Crystal record: CaNi2O5 (Cmcm)

The starting structure is a calculated one from the Alexandria database (agm005258927).

r2SCAN: meta-GGA DFT (our DFT code), gave the structure
PBEsol: plane-wave DFT (our DFT code), relaxed for itself
PBEsol+SOC: plane-wave DFT (VASP), at the r2SCAN geometry

Computing times, on virtual CPUs of a shared AMD EPYC server
Method | k-points | One run
r2SCAN (our DFT code) | 9×9×3 | 87 s on 2 CPUs
r2SCAN (VASP) | 9×9×3 | not given
PBEsol (our DFT code) | 9×9×3 | 48 s on 4 CPUs
PBEsol+SOC (VASP) | 9×9×3 | not given
MS-B86bl (VASP) | 9×9×3 | not given
r2SCAN+rVV10 (our DFT code) | 9×9×3 | 50 s on 2 CPUs
HISS (our DFT code) | 5×5×2 | 1.8 min on 4 CPUs
HSE06 (our DFT code) | 5×5×2 | 1.8 min on 4 CPUs
PBEsol+DMFT (w2dynamics) | 10×10×4 | not given
One run is the wall time to compute the 16-atom cell from scratch, at fixed geometry with those k-points, plus any analysis of its bands, orbitals and charges, which differs between methods. DMFT's k-points and times are for primitive cells, which can have fewer atoms, and one run covers its bands and all the iterations of its loop.

r2SCAN tends to overstate a metal's moments. r2SCAN often misses the gap of magnetic compounds like this one. The density of states is a broadened average over interpolated bands, and can be 20% or more from the value at the Fermi level itself. Bulk CaNi2O5 was computed with parallel spins. At its relaxed geometry under PBEsol, the lower of two antiparallel starts ends about 20 meV per magnetic atom lower, so the moment, gap and stability given are not the ground state's. That test may not hold for r2SCAN, which finds much larger moments. The k-mesh alone can make changes of about 3% in the density of states, so its trend here is hardly resolved.

The crystal is orthorhombic (Cmcm). Its primitive cell in extended XYZ format, in Å:
16
Lattice="1.8844 -5.9562 0 1.8844 5.9562 0 0 0 10.4543" pbc="T T T"
O 1.884 1.926 2.614
O 1.884 -1.926 7.841
O 1.884 -4.603 7.141
O 1.884 4.603 3.313
O 1.884 4.603 1.914
O 1.884 -4.603 8.541
O 1.884 -3.498 0.741
O 1.884 3.498 9.713
O 1.884 3.498 5.968
O 1.884 -3.498 4.486
Ca 1.884 -5.095 2.614
Ca 1.884 5.095 7.841
Ni 1.884 -2.891 6.261
Ni 1.884 2.891 4.193
Ni 1.884 2.891 1.034
Ni 1.884 -2.891 9.421

Formation energy (eV/atom): r2SCAN gives −1.299
Density of states within 0.4 eV of E_F (states/eV per atom): r2SCAN gives 0.28, PBEsol gives 0.60, PBEsol+SOC gives 0.55

At 0 K, PBEsol finds it unstable in this magnetic order.